Orthorhombic BeHgMnTe3 from first principles

BeHgMnTe3 was derived from BeHgZnTe3 (Imm2; itself made from ZnTe by substitution) by replacing Zn by Mn.

We optimised the atoms and lattice with plane-wave HSE06 in our DFT code, keeping the symmetry. We then ran PBEsol+SOC (VASP) on the result. For comparison we relaxed it with r2SCAN (our DFT code).

Computing times, on virtual CPUs of a shared AMD EPYC server
Method | k-points | One run
HSE06 (our DFT code) | 4×4×4 | 3.2 min on 2 CPUs
r2SCAN (our DFT code) | 6×6×6 | 2.4 min on 2 CPUs
PBEsol+SOC (VASP) | 6×6×6 | not given
r2SCAN (our DFT code, second run) | 6×6×6 | 89 s on 1 CPU
revPBE0 (our DFT code) | 4×4×4 | 3.5 min on 2 CPUs
One run is the wall time to compute the 6-atom cell from scratch, at fixed geometry with those k-points, plus any analysis of its bands, orbitals and charges, which differs between methods. Semilocal runs correct the energies, forces and stresses of HSE06 (our DFT code) and revPBE0 (our DFT code) for a coarse k-mesh, and a single run's time leaves them out.

The formation energy's elemental references include antiferromagnetic fcc Mn. The HSE06 k-mesh is coarse, which can put its gap about 0.05 eV off. Bulk BeHgMnTe3 was computed with parallel spins. At its relaxed geometry under PBEsol, the lower of two antiparallel starts ends about 160 meV per magnetic atom lower, so the moment, gap and stability given are not the ground state's.

The crystal is orthorhombic, Imm2 (No. 44), with a = 4.315 Å, b = 4.346 Å, c = 19.056 Å. Its sites are Be 2a (0, 0, 0.5011); Mn 2a (0, 0, 0.1592); Te 2b (0, 1/2, 0.2461), 2b (1/2, 0, 0.0691), 2b (1/2, 0, 0.4338); Hg 2a (0, 0, 0.8408). Mn has 4 Te at 2.73 to 2.76 Å; Be has 4 Te at 2.51 to 2.53 Å; Hg has 4 Te at 2.80 to 2.81 Å.

At 0 K, HSE06 finds no imaginary vibration at the zone centre.

Property | HSE06 | r2SCAN | PBEsol+SOC
Band gap (eV) | 1.34 | 0.71 | 0.02
Formation energy (eV/atom) | −0.443 | −0.364 | n/a
Spin moment per atom (μB) | 0.83 | 0.83 | 0.83
Volume per atom (Å³) | 29.78 | 29.71 | n/a
Harmonic-mean electron mass (m_e) | n/a | 0.252 | n/a

GAM in the program VASP disagrees on the formation energy, giving −0.012 eV/atom. PBEsol in our DFT code disagrees on the formation energy, giving −0.081 eV/atom.